Tetragonal MgAg2SiS4 from first principles

The starting structure is that of AgInTe2 (I-42d), with In replaced by equal parts of Mg and Si and Te replaced by S in one ordered arrangement.

PBEsol: plane-wave DFT (Quantum ESPRESSO), gave the structure
HSE06@PBE: hybrid DFT (GPAW), at the PBEsol geometry
SevenNet-0: machine-learned potential, relaxed for itself

Computing times, on virtual CPUs of a shared server
Method | k-points | One run
PBEsol (Quantum ESPRESSO) | 7×7×7 | 2.4 min on 8 CPUs
LAK (VASP) | 7×7×7 | not given
HSE06@PBE (GPAW) | 4×4×4 | not given
SevenNet-0 | n/a | under 1 s on 1 CPU
One run is the wall time to compute the 8-atom cell from scratch, at fixed geometry with those k-points, plus any analysis of its bands, orbitals and charges, which differs between methods.

The formation energy's elemental references include the S8 molecule.

Property | Method and value
Band gap (eV) | PBEsol gives 1.70, HSE06@PBE gives 2.96
Formation energy (eV/atom) | PBEsol gives −0.672, SevenNet-0 gives −0.650
Volume per atom (Å³) | PBEsol gives 21.06, SevenNet-0 gives 22.27
Bulk modulus (GPa) | SevenNet-0 gives 51
Shear modulus (GPa) | SevenNet-0 gives 14
Highest TO phonon at Γ (cm⁻¹) | SevenNet-0 gives 437

In PBEsol the gap is indirect; the valence edge is mainly S p and Ag d; the conduction edge is mainly Ag s and S s.

At 0 K, local-orbital BLYP in the program SIESTA finds no imaginary vibration at the zone centre.

The crystal is tetragonal (I-4). Its primitive cell in POSCAR format:
MgAg2SiS4
1.0
2.8031 -2.8031 5.3604
-2.8031 2.8031 5.3604
-2.8031 -2.8031 -5.3604
Mg Si S Ag
1 1 4 2
Direct
0.25 0.75 0.5
0.5 0.5 0
0.3901 0.3985 0.5587
0.6015 0.1602 0.9916
0.1686 0.6099 0.0084
0.8398 0.8314 0.4413
0 0 0
0.75 0.25 0.5

Mg has 4 S at 2.44 Å; Si has 4 S at 2.14 Å; Ag has 4 S at 2.49 to 2.53 Å.